Relaxed structures: Li2ZnCl4

In Li2ZnCl4, a fraction x of the Zn atoms was replaced by Cd. Every composition used one cell of 14 atoms with 2 of these sites, and the atoms and the lattice relaxed.

Li2ZnCl4 (Fd-3m), relaxed in PBEsol (GPAW):
{"group": "Fd-3m", "origin": 2, "cell": {"a": 10.244}, "sites": [["Cl", "32e", 0.0032, 0.0032, 0.2468], ["Li", "16c", 0, 0, 0], ["Zn", "8b", 0.125, 0.125, 0.625]]}

Li2ZnCl4 (Fd-3m), relaxed in PBE (VASP):
{"group": "Fd-3m", "origin": 2, "cell": {"a": 10.422}, "sites": [["Cl", "32e", 0.0032, 0.0032, 0.2468], ["Li", "16c", 0, 0, 0], ["Zn", "8b", 0.125, 0.125, 0.625]]}

Li2ZnCl4 (Fd-3m), relaxed in PBE+D3 (CP2K):
{"group": "Fd-3m", "origin": 2, "cell": {"a": 10.3}, "sites": [["Cl", "32e", 0.0039, 0.0039, 0.2461], ["Li", "16c", 0, 0, 0], ["Zn", "8b", 0.125, 0.125, 0.625]]}

Li4ZnCdCl8 (F-43m), relaxed in PBE (VASP):
{"group": "F-43m", "cell": {"a": 10.612}, "sites": [["Cd", "4a", 0, 0, 0], ["Cl", "16e", 0.1232, 0.1232, 0.6232], ["Cl", "16e", 0.1355, 0.1355, 0.1355], ["Li", "16e", 0.1262, 0.1262, 0.3738], ["Zn", "4d", 0.25, 0.25, 0.75]]}

Li4ZnCdCl8 (F-43m), relaxed in PBE+D3 (CP2K):
{"group": "F-43m", "cell": {"a": 10.492}, "sites": [["Cd", "4a", 0, 0, 0], ["Cl", "16e", 0.1224, 0.1224, 0.6224], ["Cl", "16e", 0.1358, 0.1358, 0.1358], ["Li", "16e", 0.1257, 0.1257, 0.3743], ["Zn", "4d", 0.25, 0.25, 0.75]]}

Li2CdCl4 (Fd-3m), relaxed in PBE (VASP):
{"group": "Fd-3m", "origin": 2, "cell": {"a": 10.766}, "sites": [["Cd", "8b", 0.125, 0.125, 0.625], ["Cl", "32e", 0.0096, 0.0096, 0.2404], ["Li", "16c", 0, 0, 0]]}

Li2CdCl4 (Fd-3m), relaxed in PBE+D3 (CP2K):
{"group": "Fd-3m", "origin": 2, "cell": {"a": 10.652}, "sites": [["Cd", "8b", 0.125, 0.125, 0.625], ["Cl", "32e", 0.01, 0.01, 0.24], ["Li", "16c", 0, 0, 0]]}
